Relaxed structures: SiN2

In SiN2, one Si atom in 16 was replaced by Mg or Ag. All runs used one cell of 48 atoms, in which the atoms and the lattice relaxed.

SiN2 (Pa-3), relaxed in SOGGA (VASP):
{"group": "Pa-3", "cell": {"a": 4.434}, "sites": [["N", "8c", 0.0949, 0.0949, 0.0949], ["Si", "4b", 0, 0, 0.5]]}

Mg substituting for Si in SiN2 (Pa-3), 1 in 16, relaxed in r2SCAN (our DFT code):
{"group": "R-3", "cell": {"a": 12.643, "c": 7.733}, "sites": [["Mg", "3a", 0, 0, 0], ["N", "6c", 0, 0, 0.4045], ["N", "18f", 0.0002, 0.5001, 0.5953], ["N", "18f", 0.0203, 0.876, 0.1437], ["N", "18f", 0.0218, 0.3853, 0.1337], ["N", "18f", 0.0326, 0.8139, 0.4705], ["N", "18f", 0.0537, 0.1999, 0.1996], ["Si", "9e", 0, 0.5, 0], ["Si", "18f", 0.0004, 0.2498, 0.9982], ["Si", "18f", 0.0823, 0.1666, 0.6679]]}

Mg substituting for Si in SiN2 (Pa-3), 1 in 16, relaxed in PBEsol (our DFT code):
{"group": "R-3", "cell": {"a": 12.645, "c": 7.734}, "sites": [["Mg", "3a", 0, 0, 0], ["N", "6c", 0, 0, 0.4055], ["N", "18f", 0.0002, 0.5001, 0.5944], ["N", "18f", 0.0208, 0.8764, 0.1439], ["N", "18f", 0.0223, 0.3856, 0.1342], ["N", "18f", 0.0323, 0.8133, 0.4707], ["N", "18f", 0.0541, 0.1997, 0.1995], ["Si", "9e", 0, 0.5, 0], ["Si", "18f", 0.0003, 0.2498, 0.9983], ["Si", "18f", 0.0824, 0.1666, 0.6679]]}

Mg substituting for Si in SiN2 (Pa-3), 1 in 16, relaxed in SOGGA (VASP):
{"group": "R-3", "cell": {"a": 12.625, "c": 7.722}, "sites": [["Mg", "3a", 0, 0, 0], ["N", "6c", 0, 0, 0.4054], ["N", "18f", 0.0002, 0.5, 0.5945], ["N", "18f", 0.0208, 0.8764, 0.1439], ["N", "18f", 0.0222, 0.3856, 0.1342], ["N", "18f", 0.0323, 0.8134, 0.4706], ["N", "18f", 0.0539, 0.1997, 0.1995], ["Si", "9e", 0, 0.5, 0], ["Si", "18f", 0.0002, 0.2498, 0.9984], ["Si", "18f", 0.0824, 0.1666, 0.6679]]}

Mg substituting for Si in SiN2 (Pa-3), 1 in 16, relaxed in r2SCAN+D4 (our DFT code):
{"group": "R-3", "cell": {"a": 12.613, "c": 7.716}, "sites": [["Mg", "3a", 0, 0, 0], ["N", "6c", 0, 0, 0.4044], ["N", "18f", 0.0002, 0.5001, 0.5954], ["N", "18f", 0.0202, 0.876, 0.1436], ["N", "18f", 0.0217, 0.3853, 0.1337], ["N", "18f", 0.0327, 0.814, 0.4704], ["N", "18f", 0.0536, 0.1998, 0.1996], ["Si", "9e", 0, 0.5, 0], ["Si", "18f", 0.0003, 0.2498, 0.9983], ["Si", "18f", 0.0823, 0.1665, 0.6679]]}

Ag substituting for Si in SiN2 (Pa-3), 1 in 16, spin-polarized, relaxed in r2SCAN (our DFT code):
{"group": "R-3", "cell": {"a": 12.662, "c": 7.751}, "sites": [["Ag", "3a", 0, 0, 0], ["N", "6c", 0, 0, 0.404], ["N", "18f", 0.0003, 0.5002, 0.5956], ["N", "18f", 0.0209, 0.3851, 0.1345], ["N", "18f", 0.0213, 0.8755, 0.1451], ["N", "18f", 0.0325, 0.8142, 0.4695], ["N", "18f", 0.0531, 0.2006, 0.2004], ["Si", "9e", 0, 0.5, 0], ["Si", "18f", 0.0002, 0.2516, 0.9994], ["Si", "18f", 0.0832, 0.1673, 0.665]]}

Ag substituting for Si in SiN2 (Pa-3), 1 in 16, spin-polarized, relaxed in PBEsol (our DFT code):
{"group": "R-3", "cell": {"a": 12.661, "c": 7.752}, "sites": [["Ag", "3a", 0, 0, 0], ["N", "6c", 0, 0, 0.4051], ["N", "18f", 0.0004, 0.5002, 0.5947], ["N", "18f", 0.0214, 0.3854, 0.1349], ["N", "18f", 0.0219, 0.8761, 0.1452], ["N", "18f", 0.0321, 0.8135, 0.4697], ["N", "18f", 0.0534, 0.2004, 0.2002], ["Si", "9e", 0, 0.5, 0], ["Si", "18f", 0.0001, 0.2515, 0.9995], ["Si", "18f", 0.0832, 0.1672, 0.6651]]}

Ag substituting for Si in SiN2 (Pa-3), 1 in 16, spin-polarized, relaxed in SOGGA (VASP):
{"group": "R-3", "cell": {"a": 12.638, "c": 7.738}, "sites": [["Ag", "3a", 0, 0, 0], ["N", "6c", 0, 0, 0.405], ["N", "18f", 0.0003, 0.5002, 0.5948], ["N", "18f", 0.0213, 0.3854, 0.135], ["N", "18f", 0.0218, 0.8762, 0.145], ["N", "18f", 0.0322, 0.8136, 0.4696], ["N", "18f", 0.0532, 0.2004, 0.2002], ["Si", "9e", 0, 0.5, 0], ["Si", "18f", 0.0001, 0.2514, 0.9996], ["Si", "18f", 0.0833, 0.1672, 0.6651]]}

Ag substituting for Si in SiN2 (Pa-3), 1 in 16, spin-polarized, relaxed in r2SCAN+D4 (our DFT code):
{"group": "R-3", "cell": {"a": 12.633, "c": 7.732}, "sites": [["Ag", "3a", 0, 0, 0], ["N", "6c", 0, 0, 0.404], ["N", "18f", 0.0004, 0.5002, 0.5957], ["N", "18f", 0.0208, 0.385, 0.1345], ["N", "18f", 0.0212, 0.8754, 0.1451], ["N", "18f", 0.0326, 0.8142, 0.4695], ["N", "18f", 0.053, 0.2006, 0.2004], ["Si", "9e", 0, 0.5, 0], ["Si", "18f", 0.0002, 0.2515, 0.9994], ["Si", "18f", 0.0832, 0.1673, 0.665]]}
